Crystal record: Ti4MgZnS8 (F-43m)

This crystal was derived from Sc2ZnS4 (Fd-3m) by replacing 50% of the Zn by Mg in an ordered pattern, then replacing Sc by Ti.

Structure relaxed by PBEsol in the program VASP. Relaxed separately: the machine-learned potential MACE-MPA-0.

Computing times, on virtual CPUs of a shared server
Method | k-points | One run
PBEsol (VASP) | 5×5×5 | 9.8 min on 2 CPUs
MACE-MPA-0 | n/a | under 1 s on 1 CPU
One run is the wall time to compute the 14-atom cell from scratch, at fixed geometry with those k-points, plus any analysis of its bands, orbitals and charges, which differs between methods.

The density of states is a broadened average over interpolated bands, and can be 20% or more from the value at the Fermi level itself. The formation energy's elemental references include the S8 molecule. The spins were started parallel, and another order may lie lower.

The crystal is cubic (F-43m). Its primitive cell in extended XYZ format, in Å:
14
Lattice="0 5.0491 5.0491 5.0491 0 5.0491 5.0491 5.0491 0" pbc="T T T"
S 3.898 6.2 6.2
S 6.2 3.898 6.2
S 6.2 6.2 3.898
S 3.898 3.898 3.898
S 8.788 6.359 6.359
S 6.359 8.788 6.359
S 6.359 6.359 8.788
S 8.788 8.788 8.788
Ti 6.371 3.727 3.727
Ti 3.727 6.371 3.727
Ti 3.727 3.727 6.371
Ti 6.371 6.371 6.371
Mg 2.525 2.525 2.525
Zn 0 0 0

Formation energy (eV/atom): PBEsol gives −1.322, MACE-MPA-0 gives −1.269
Volume per atom (Å³): PBEsol gives 18.39, MACE-MPA-0 gives 19.13
Bulk modulus (GPa): MACE-MPA-0 gives 86
Density of states within 0.4 eV of E_F (states/eV per atom): PBEsol gives 0.66

It has no band gap in PBEsol, and the states at the Fermi level are mainly Ti d.

At 0 K, MACE-MPA-0 finds no imaginary vibration at the zone centre.